CrSO4 (Pnma)

The starting structure is Materials Project mp-1178406.

Method
VASP relaxed the atoms and the lattice in PBE+U, with PBE PAW potentials (O, S, Cr_pv), a 520 eV cutoff, Gaussian smearing of 0.05 eV, U = 3.7 eV on Cr d and 3×3×5 k-points along the computed cell's own vectors. r2SCAN was run once at that geometry, with no U, from the same starting spins. Its potential for Cr has the 3p shell in the core. The spins are collinear and spin–orbit coupling is left out, so no moment has an orbital part. An atom's moment is the part within a sphere round it, so the atoms' moments needn't add up to the cell's. In a test, such moments on V to Ni lay typically 0.2 to 0.4 μB from measured ordered moments. In a test, a search of spin orders like the one below ended with antiparallel spins for three in four known antiferromagnets, and with parallel ones for seven in eight ferromagnets.

Computing times, on virtual CPUs of a shared server
Method | k-points | Work | Runs | Total CPU time
PBE+U (VASP) | 3×3×5 | 1 cell of 24 atoms, relaxed | 6 | 96 min
r2SCAN (VASP) | 3×3×5 | 1 cell of 24 atoms, fixed geometry | 1 | 46 min
A total includes any relaxation, mostly from another method's geometry, and further runs for band edges, spin states, other properties or references, whose cells and meshes can differ.

The PBE+U formation energy is against the pure elements, each relaxed by the same method but with no U on Cr. It includes the fitted corrections of Wang et al. (2021) that the Materials Project uses: −0.687 eV for each O and −1.999 eV for each Cr. In a test on known compounds, such values lay typically 0.05 eV per atom from measured enthalpies, and over 0.18 in one case of ten. It doesn't show whether the crystal is stable against other compounds.

Results
Net spin moment of the 24-atom cell: PBE+U gives 0.00 μB, r2SCAN gives 0.00 μB
Formation energy: PBE+U gives −1.983 eV/atom
Volume: PBE+U gives 12.98 Å³ per atom

In PBE+U the state given has antiparallel spins that cancel, and a gap at the computed k-points. Its spins started with sizes of 4 μB on Cr. The crystal was first relaxed from a start with parallel spins, and two other patterns of signs were then tried at that geometry. The lower lay 3 meV per atom of Cr below the first state, so it was relaxed in its turn and is the one given. The first had parallel spins, with a net moment of 16.00 μB for this cell. So small a difference leaves the true order open. The relaxation kept the symmetry of the atoms and their starting spins. Any distortions of under 0.02 Å were then averaged out.

Structure
The crystal is orthorhombic (Pnma). Its 24-atom cell in extended XYZ format, in Å:
24
Lattice="8.6457 0 0 0 7.1069 0 0 0 5.0685" pbc="T T T"
O 7.454 5.33 4.832
O 5.509 6.563 4.124
O 5.509 4.097 4.124
O 7.547 1.777 3.681
O 3.225 1.777 3.922
O 1.186 6.563 3.479
O 1.186 4.097 3.479
O 3.131 5.33 2.771
O 5.515 1.777 2.298
O 7.46 3.01 1.59
O 7.46 0.544 1.59
O 5.421 5.33 1.147
O 1.098 5.33 1.388
O 3.137 3.01 0.945
O 3.137 0.544 0.945
O 1.192 1.777 0.236
S 5.917 5.33 4.833
S 1.594 5.33 2.77
S 7.052 1.777 2.299
S 2.729 1.777 0.236
Cr 0 0 0
Cr 0 3.553 0
Cr 4.323 0 2.534
Cr 4.323 3.553 2.534

Spin moments in μB, in the same order of atoms:
PBE+U: 0.00 0.01 −0.01 0.00 0.00 −0.01 0.01 0.00 0.00 0.01 −0.01 0.00 0.00 −0.01 0.01 0.00 0.00 0.00 0.00 0.00 3.78 −3.78 −3.78 3.78
r2SCAN: 0.00 0.01 −0.01 0.00 0.00 −0.01 0.01 0.00 0.00 0.01 −0.01 0.00 0.00 −0.01 0.01 0.00 0.00 0.00 0.00 0.00 3.76 −3.76 −3.76 3.76